Relaxed structures: IrPt3Al6

One point defect at a time was put into IrPt3Al6: Pt vacancy (site 1 of 3); Pt vacancy (site 2 of 3). The perfect cell has 30 atoms. Its lattice was held, and the atoms relaxed.

A neutral Pt vacancy (site 1 of 3) in IrPt3Al6 (P3m1), 30-atom cell, relaxed in PBEsol (VASP):
{"group": "P31m", "cell": {"a": 7.245, "c": 10.404}, "sites": [["Al", "1a", 0, 0, 0.3244], ["Al", "1a", 0, 0, 0.8223], ["Al", "2b", "1/3", "2/3", 0.3256], ["Al", "2b", "1/3", "2/3", 0.8177], ["Al", "3c", 0, 0.3241, 0.9937], ["Al", "3c", 0, 0.3341, 0.5148], ["Al", "3c", 0, 0.656, 0.1757], ["Al", "3c", 0, 0.6702, 0.6756], ["Ir", "1a", 0, 0, 0.5803], ["Ir", "2b", "1/3", "2/3", 0.5788], ["Pt", "2b", "1/3", "2/3", 0.0823], ["Pt", "3c", 0, 0.6675, 0.921], ["Pt", "3c", 0, 0.6691, 0.4133]]}

A neutral Pt vacancy (site 2 of 3) in IrPt3Al6 (P3m1), 30-atom cell, relaxed in PBEsol (VASP):
{"group": "P31m", "cell": {"a": 7.245, "c": 10.404}, "sites": [["Al", "1a", 0, 0, 0.1716], ["Al", "1a", 0, 0, 0.6727], ["Al", "2b", "1/3", "2/3", 0.177], ["Al", "2b", "1/3", "2/3", 0.6736], ["Al", "3c", 0, 0.3304, 0.324], ["Al", "3c", 0, 0.3509, 0.8191], ["Al", "3c", 0, 0.6654, 0.5112], ["Al", "3c", 0, 0.6762, 0.0043], ["Ir", "3c", 0, 0.3316, 0.5816], ["Pt", "1a", 0, 0, 0.4141], ["Pt", "2b", "1/3", "2/3", 0.4154], ["Pt", "2b", "1/3", "2/3", 0.9178], ["Pt", "3c", 0, 0.3321, 0.0785]]}
